Relaxed structures: Ru2Co3Si10

Hydrostatic pressure was applied to Ru2Co3Si10. The atoms and the lattice relaxed at each pressure.

Ru2Co3Si10 (R-3m), unstable to distortion according to a learned potential, relaxed in r2SCAN (VASP):
{"group": "R-3m", "cell": {"a": 3.762, "c": 49.295}, "sites": [["Co", "3b", 0, 0, 0.5], ["Co", "6c", 0, 0, 0.1045], ["Ru", "6c", 0, 0, 0.2968], ["Si", "6c", 0, 0, 0.059], ["Si", "6c", 0, 0, 0.1512], ["Si", "6c", 0, 0, 0.2454], ["Si", "6c", 0, 0, 0.347], ["Si", "6c", 0, 0, 0.4534]]}

Ru2Co3Si10 (R-3m), at 2.5 GPa, relaxed in r2SCAN (VASP):
{"group": "R-3m", "cell": {"a": 3.745, "c": 49.108}, "sites": [["Co", "3b", 0, 0, 0.5], ["Co", "6c", 0, 0, 0.1045], ["Ru", "6c", 0, 0, 0.2968], ["Si", "6c", 0, 0, 0.059], ["Si", "6c", 0, 0, 0.1511], ["Si", "6c", 0, 0, 0.2454], ["Si", "6c", 0, 0, 0.347], ["Si", "6c", 0, 0, 0.4534]]}

Ru2Co3Si10 (R-3m), at 2.5 GPa, relaxed in PBEsol (VASP):
{"group": "R-3m", "cell": {"a": 3.745, "c": 48.964}, "sites": [["Co", "3b", 0, 0, 0.5], ["Co", "6c", 0, 0, 0.1044], ["Ru", "6c", 0, 0, 0.2969], ["Si", "6c", 0, 0, 0.0586], ["Si", "6c", 0, 0, 0.1512], ["Si", "6c", 0, 0, 0.2454], ["Si", "6c", 0, 0, 0.3473], ["Si", "6c", 0, 0, 0.4533]]}

Ru2Co3Si10 (R-3m), at 5 GPa, relaxed in r2SCAN (VASP):
{"group": "R-3m", "cell": {"a": 3.729, "c": 48.938}, "sites": [["Co", "3b", 0, 0, 0.5], ["Co", "6c", 0, 0, 0.1045], ["Ru", "6c", 0, 0, 0.2968], ["Si", "6c", 0, 0, 0.059], ["Si", "6c", 0, 0, 0.1511], ["Si", "6c", 0, 0, 0.2453], ["Si", "6c", 0, 0, 0.347], ["Si", "6c", 0, 0, 0.4534]]}

Ru2Co3Si10 (R-3m), at 5 GPa, relaxed in PBEsol (VASP):
{"group": "R-3m", "cell": {"a": 3.729, "c": 48.791}, "sites": [["Co", "3b", 0, 0, 0.5], ["Co", "6c", 0, 0, 0.1044], ["Ru", "6c", 0, 0, 0.2969], ["Si", "6c", 0, 0, 0.0586], ["Si", "6c", 0, 0, 0.1511], ["Si", "6c", 0, 0, 0.2454], ["Si", "6c", 0, 0, 0.3473], ["Si", "6c", 0, 0, 0.4533]]}

Ru2Co3Si10 (R-3m), at 7.5 GPa, relaxed in r2SCAN (VASP):
{"group": "R-3m", "cell": {"a": 3.715, "c": 48.773}, "sites": [["Co", "3b", 0, 0, 0.5], ["Co", "6c", 0, 0, 0.1045], ["Ru", "6c", 0, 0, 0.2968], ["Si", "6c", 0, 0, 0.059], ["Si", "6c", 0, 0, 0.1511], ["Si", "6c", 0, 0, 0.2453], ["Si", "6c", 0, 0, 0.347], ["Si", "6c", 0, 0, 0.4534]]}

Ru2Co3Si10 (R-3m), at 7.5 GPa, relaxed in PBEsol (VASP):
{"group": "R-3m", "cell": {"a": 3.714, "c": 48.631}, "sites": [["Co", "3b", 0, 0, 0.5], ["Co", "6c", 0, 0, 0.1044], ["Ru", "6c", 0, 0, 0.2969], ["Si", "6c", 0, 0, 0.0586], ["Si", "6c", 0, 0, 0.1511], ["Si", "6c", 0, 0, 0.2454], ["Si", "6c", 0, 0, 0.3472], ["Si", "6c", 0, 0, 0.4533]]}

Ru2Co3Si10 (R-3m), at 10 GPa, relaxed in r2SCAN (VASP):
{"group": "R-3m", "cell": {"a": 3.701, "c": 48.615}, "sites": [["Co", "3b", 0, 0, 0.5], ["Co", "6c", 0, 0, 0.1045], ["Ru", "6c", 0, 0, 0.2968], ["Si", "6c", 0, 0, 0.059], ["Si", "6c", 0, 0, 0.1511], ["Si", "6c", 0, 0, 0.2453], ["Si", "6c", 0, 0, 0.347], ["Si", "6c", 0, 0, 0.4534]]}

Ru2Co3Si10 (R-3m), at 10 GPa, relaxed in PBEsol (VASP):
{"group": "R-3m", "cell": {"a": 3.699, "c": 48.48}, "sites": [["Co", "3b", 0, 0, 0.5], ["Co", "6c", 0, 0, 0.1044], ["Ru", "6c", 0, 0, 0.2969], ["Si", "6c", 0, 0, 0.0587], ["Si", "6c", 0, 0, 0.1511], ["Si", "6c", 0, 0, 0.2454], ["Si", "6c", 0, 0, 0.3472], ["Si", "6c", 0, 0, 0.4533]]}
